Relaxed structures: BiVO4

In BiVO4, one Bi atom in 6 was replaced by Al, Ga or Ru. All runs used one cell of 36 atoms, in which the atoms and the lattice relaxed.

Al substituting for Bi in BiVO4 (I41/amd), 1 in 6, relaxed in HSE06 (doubtful: the result may have an error that comes from the set-up or the analysis):
36
Lattice="-7.3415 -0.0819 0.0308 -0.0782 -7.6597 0.3258 3.671 3.4335 9.2796" pbc="T T T"
V -3.693 -3.91 0.188
O -2.355 0.08 0.41
O -4.992 -0.018 0.451
O -5.037 -3.668 1.247
O -2.491 -4.095 1.316
V -3.671 0.001 1.503
Al -6.726 -3.794 1.746
O -0.069 0.474 2.191
O -0.071 -2.22 2.301
O -3.628 -1.278 2.624
O -3.801 -6.316 2.877
V -0.041 -0.801 3.247
O 0.911 -4.525 3.288
Bi -3.659 -4.2 3.317
O -1.665 -4.635 4.104
O 1.322 -0.662 4.289
O -1.338 -0.65 4.351
V -0.126 -4.582 4.703
Bi -3.665 -0.397 4.708
O -3.667 -2.469 5.27
O -4.049 -5.081 5.471
O 0.191 1.82 5.537
O 0.019 -3.229 5.69
Bi 0.128 -0.219 6.332
V -3.807 -3.741 6.434
O 2.381 -0.158 6.909
O -2.366 -0.054 7.075
O -2.452 -3.843 7.438
O 2.249 -3.485 7.523
Bi -0.031 -3.955 7.907
V -3.7 0.096 8.052
O -0.151 -1.844 8.404
O 0.199 0.813 8.418
O -3.789 1.66 8.681
Bi 3.541 -3.841 9.54
O -3.649 -0.977 9.461

Al substituting for Bi in BiVO4 (I41/amd), 1 in 6, relaxed in PBEsol (doubtful: the result may have an error that comes from the set-up or the analysis):
36
Lattice="-7.3183 -0.0678 0.0283 -0.0678 -7.2912 0.2064 3.6563 3.4119 9.3403" pbc="T T T"
O -7.3 -4.44 0.17
O -4.966 -0.081 0.48
O -2.302 -0.021 0.485
O -5.059 -3.44 1.121
O -2.454 -3.743 1.279
Al -6.765 -3.506 1.642
V -3.638 -0.07 1.562
O -0.023 -1.79 1.973
O -0.117 -6.39 2.433
O -3.613 -1.377 2.674
O -3.755 -6.042 2.849
V -0.02 -0.493 3.147
Bi -3.722 -3.765 3.24
O 0.927 -3.971 3.3
O -1.686 -4.05 4.07
O 1.33 -0.463 4.215
O -1.33 -0.471 4.266
V -0.149 -4.055 4.698
Bi -3.683 -0.183 4.764
O -3.759 -2.393 5.247
O -3.974 -5.031 5.456
O 0.117 1.942 5.61
O 0.027 -2.721 5.761
Bi 0.011 -0.313 6.284
V -3.764 -3.657 6.42
O -2.336 -0.198 6.936
O 2.351 -0.222 6.891
O -2.387 -3.625 7.434
O 2.274 -3.381 7.527
Bi -0.024 -3.865 7.919
V -3.667 -0.03 8
O 0.166 1.039 8.328
O -0.078 -1.613 8.424
O -3.701 1.522 8.578
Bi 3.581 -3.558 9.532
V -0.003 -0.232 9.451

Al substituting for Bi in BiVO4 (I41/amd), 1 in 6, relaxed in r2SCAN (doubtful: the result may have an error that comes from the set-up or the analysis):
36
Lattice="-7.3173 -0.0731 0.0215 -0.0724 -7.3352 0.2298 3.6672 3.4057 9.3745" pbc="T T T"
O -7.3 -4.413 0.175
O -4.957 -0.093 0.474
O -2.297 -0.003 0.474
O -5.056 -3.445 1.14
O -2.467 -3.792 1.287
V -3.634 -0.051 1.555
Al -6.746 -3.55 1.667
O -0.046 -1.869 2.038
O -0.136 -6.51 2.475
O -3.598 -1.34 2.685
O -3.774 -6.047 2.841
V -0.024 -0.555 3.18
O 0.925 -4.069 3.306
Bi -3.691 -3.815 3.261
O -1.68 -4.162 4.09
O 1.338 -0.523 4.239
O -1.325 -0.522 4.311
V -0.138 -4.168 4.712
Bi -3.682 -0.217 4.773
O -3.698 -2.374 5.278
O -4.008 -5 5.485
O 0.138 1.865 5.596
O 0.041 -2.839 5.772
Bi 0.031 -0.313 6.316
V -3.755 -3.644 6.451
O 2.368 -0.219 6.928
O -2.324 -0.154 7.011
O -2.371 -3.666 7.456
O 2.29 -3.343 7.572
Bi -0.022 -3.882 7.956
V -3.668 0.002 8.047
O 0.183 0.977 8.368
O -0.102 -1.679 8.483
O -3.742 1.561 8.622
V -0.004 -0.282 9.494
Bi 3.563 -3.574 9.579

Ga substituting for Bi in BiVO4 (I41/amd), 1 in 6, relaxed in HSE06 (doubtful: the result may have an error that comes from the set-up or the analysis):
36
Lattice="-7.3812 0.054 -0.1807 0.0545 -7.3722 0.0389 3.9036 3.6075 9.5576" pbc="T T T"
V -4.06 -3.665 -0.078
Bi -0.069 -0.015 0.027
O -4.908 -0.004 0.396
O -2.279 0.023 0.475
O -2.677 -3.62 0.8
O -5.288 -3.683 1.188
V -3.623 -0.02 1.513
Ga 0.336 -4.247 1.685
O 0.022 -1.24 1.998
O 0.315 -6.042 2.202
O -3.59 -6.09 2.625
O -3.623 -1.359 2.583
Bi -3.405 -3.614 3.09
O -0.605 -3.716 3.208
V 0.068 -0.051 3.168
O -5.443 -3.613 3.95
O -1.327 -0.004 4.182
O 1.312 -0.204 4.294
V 0.384 -3.714 4.691
Bi -3.488 -0.035 4.703
O -3.108 -2.374 5.085
O -3.287 -5.012 5.247
O 0.195 -5.049 5.704
O 0.111 -2.428 5.774
V -3.282 -3.642 6.24
Bi 0.082 -0.092 6.353
O -2.505 -0.072 6.849
O 2.249 -0.153 7.068
O -2.011 -3.663 7.405
O 2.763 -3.497 7.399
Bi 0.116 -3.702 7.912
V -3.8 0.105 7.936
O -0.143 -1.398 8.403
O -0.183 1.246 8.384
O -3.768 1.625 8.577
O 3.732 -1.03 9.487

Ga substituting for Bi in BiVO4 (I41/amd), 1 in 6, relaxed in PBEsol (doubtful: the result may have an error that comes from the set-up or the analysis):
36
Lattice="-7.2789 0.0445 -0.166 0.0445 -7.3232 0.041 3.835 3.5855 9.548" pbc="T T T"
V -3.963 -3.637 -0.045
Bi 0.039 -7.289 0.069
O -4.924 -0.02 0.41
O -2.294 0.039 0.434
O -2.561 -3.614 0.858
O -5.212 -3.635 1.213
V -3.614 -0.004 1.517
Ga 0.294 -4.182 1.687
O 0.028 -1.28 1.981
O 0.308 -5.993 2.205
O -3.579 -6.003 2.641
O -3.578 -1.341 2.592
Bi -3.321 -3.645 3.088
O -0.714 -3.703 3.203
V 0.095 -0.077 3.161
O -5.43 -3.654 3.949
O -1.282 -0.029 4.198
O 1.364 -0.224 4.291
V 0.301 -3.717 4.697
Bi -3.536 -0.039 4.709
O -3.136 -2.334 5.11
O -3.253 -4.988 5.236
O 0.118 -5.05 5.758
O 0.067 -2.411 5.776
V -3.318 -3.614 6.252
Bi 0.006 -0.068 6.339
O -2.364 -0.076 6.842
O 2.284 -0.151 6.995
O -2.054 -3.587 7.427
O 2.586 -3.486 7.392
Bi 0.169 -3.698 7.911
V -3.687 0.091 7.924
O -0.124 -1.394 8.432
O -0.135 1.26 8.391
O -3.678 1.615 8.573
O 3.697 -1.06 9.466

Ga substituting for Bi in BiVO4 (I41/amd), 1 in 6, relaxed in r2SCAN (doubtful: the result may have an error that comes from the set-up or the analysis):
36
Lattice="-7.297 0.0416 -0.175 0.0419 -7.3244 0.0373 3.8567 3.5927 9.6004" pbc="T T T"
V -3.997 -3.639 -0.06
Bi -0.008 0.011 0.033
O -4.903 -0.026 0.402
O -2.271 0.044 0.461
O -2.597 -3.603 0.838
O -5.244 -3.633 1.195
V -3.605 -0.009 1.523
Ga 0.297 -4.191 1.69
O 0.026 -1.268 1.994
O 0.321 -5.99 2.218
O -3.593 -6.013 2.642
O -3.58 -1.348 2.601
Bi -3.316 -3.626 3.098
O -0.678 -3.697 3.215
V 0.084 -0.068 3.177
O -5.41 -3.615 3.957
O -1.308 -0.011 4.201
O 1.339 -0.227 4.315
V 0.335 -3.704 4.71
Bi -3.518 -0.042 4.731
O -3.085 -2.345 5.121
O -3.254 -4.998 5.27
O 0.159 -5.048 5.749
O 0.076 -2.411 5.801
V -3.284 -3.617 6.274
Bi 0.017 -0.073 6.374
O -2.415 -0.084 6.881
O 2.246 -0.158 7.071
O 2.647 -3.454 7.418
O -2.019 -3.621 7.455
Bi 0.162 -3.686 7.95
V -3.729 0.09 7.971
O -0.16 1.259 8.424
O -0.142 -1.396 8.472
O -3.714 1.618 8.617
O 3.697 -1.044 9.528

Ru substituting for Bi in BiVO4 (I41/amd), 1 in 6, spin-polarized, relaxed in HSE06:
{"group": "I-4m2", "cell": {"a": 7.257, "c": 19.089}, "sites": [["Bi", "2a", 0, 0, 0], ["Bi", "4e", 0, 0, 0.3311], ["Bi", "4f", 0, 0.5, 0.5819], ["O", "8i", 0, 0.1804, 0.8896], ["O", "8i", 0, 0.181, 0.5562], ["O", "8i", 0, 0.1856, 0.2223], ["O", "8i", 0, 0.3196, 0.6935], ["O", "8i", 0, 0.32, 0.0309], ["O", "8i", 0, 0.3218, 0.3543], ["Ru", "2c", 0, 0.5, 0.25], ["V", "2b", 0, 0, 0.5], ["V", "2d", 0, 0.5, 0.75], ["V", "4e", 0, 0, 0.1672], ["V", "4f", 0, 0.5, 0.088]]}

Ru substituting for Bi in BiVO4 (I41/amd), 1 in 6, spin-polarized, relaxed in PBEsol:
{"group": "I-4m2", "cell": {"a": 7.238, "c": 19.09}, "sites": [["Bi", "2d", 0, 0.5, 0.75], ["Bi", "4e", 0, 0, 0.3319], ["Bi", "4f", 0, 0.5, 0.0816], ["O", "8i", 0, 0.1801, 0.1045], ["O", "8i", 0, 0.1815, 0.7798], ["O", "8i", 0, 0.182, 0.443], ["O", "8i", 0, 0.3102, 0.9729], ["O", "8i", 0, 0.3177, 0.3068], ["O", "8i", 0, 0.3184, 0.6396], ["Ru", "2a", 0, 0, 0], ["V", "2b", 0, 0, 0.5], ["V", "2c", 0, 0.5, 0.25], ["V", "4e", 0, 0, 0.1624], ["V", "4f", 0, 0.5, 0.5822]]}

Ru substituting for Bi in BiVO4 (I41/amd), 1 in 6, spin-polarized, relaxed in r2SCAN:
{"group": "I-4m2", "cell": {"a": 7.244, "c": 19.199}, "sites": [["Bi", "2d", 0, 0.5, 0.75], ["Bi", "4e", 0, 0, 0.3321], ["Bi", "4f", 0, 0.5, 0.0815], ["O", "8i", 0, 0.1798, 0.1049], ["O", "8i", 0, 0.1814, 0.7801], ["O", "8i", 0, 0.1818, 0.4433], ["O", "8i", 0, 0.3116, 0.9727], ["O", "8i", 0, 0.3178, 0.3065], ["O", "8i", 0, 0.3184, 0.6394], ["Ru", "2a", 0, 0, 0], ["V", "2b", 0, 0, 0.5], ["V", "2c", 0, 0.5, 0.25], ["V", "4e", 0, 0, 0.1625], ["V", "4f", 0, 0.5, 0.5824]]}
